Relaxed structures: Sr2ScTaO6

Biaxial strain was applied to Sr2ScTaO6 in the (001) plane. Positive strain is tensile. Indices refer to the conventional cell of the ordered crystal (C2/c). On the tetragonal axes of the simpler crystal in which Sc and Ta aren't told apart, (001) is of the type {110}. The atoms and the rest of the lattice relaxed, so that the only stress is the imposed one.

Sr2ScTaO6 (C2/c), +0.5% biaxial strain in the (001) plane, relaxed in PBEsol:
{"group": "C2/c", "cell": {"a": 8.018, "b": 8.135, "c": 7.967, "beta": 90.03}, "sites": [["O", "8f", 0.0068, 0.2354, 0.5477], ["O", "8f", 0.2014, 0.2484, 0.256], ["O", "8f", 0.2341, 0.494, 0.5004], ["Sc", "4c", 0.25, 0.25, 0], ["Sr", "4e", 0, 0.0051, 0.25], ["Sr", "4e", 0, 0.4963, 0.75], ["Ta", "4d", 0.25, 0.25, 0.5]]}

Sr2ScTaO6 (C2/c), +1% biaxial strain in the (001) plane, relaxed in PBEsol:
{"group": "C2/c", "cell": {"a": 8.058, "b": 8.176, "c": 7.936, "beta": 90.05}, "sites": [["O", "8f", 0.0072, 0.2453, 0.0494], ["O", "8f", 0.1994, 0.2495, 0.7558], ["O", "8f", 0.2449, 0.4939, 0.0001], ["Sc", "4d", 0.25, 0.25, 0.5], ["Sr", "4e", 0, 0.0022, 0.75], ["Sr", "4e", 0, 0.4994, 0.25], ["Ta", "4c", 0.25, 0.25, 0]]}

Sr2ScTaO6 (C2/c), +1.5% biaxial strain in the (001) plane, relaxed in PBEsol:
{"group": "C2/c", "cell": {"a": 8.098, "b": 8.216, "c": 7.914, "beta": 90.07}, "sites": [["O", "8f", 0.0077, 0.2493, 0.0493], ["O", "8f", 0.1989, 0.2499, 0.7556], ["O", "8f", 0.2492, 0.4935, 0], ["Sc", "4d", 0.25, 0.25, 0.5], ["Sr", "4e", 0, 0.0014, 0.75], ["Sr", "4e", 0, 0.499, 0.75], ["Ta", "4c", 0.25, 0.25, 0]]}

Sr2ScTaO6 (C2/c), +1.5% biaxial strain in the (001) plane, other dimensions held, relaxed in PBEsol:
{"group": "C2/c", "cell": {"a": 8.098, "b": 8.216, "c": 8.003, "beta": 90.03}, "sites": [["O", "8f", 0.0075, 0.2379, 0.0466], ["O", "8f", 0.2024, 0.2484, 0.7562], ["O", "8f", 0.2369, 0.4933, 0.0003], ["Sc", "4d", 0.25, 0.25, 0.5], ["Sr", "4e", 0, 0.0046, 0.75], ["Sr", "4e", 0, 0.4972, 0.25], ["Ta", "4c", 0.25, 0.25, 0]]}
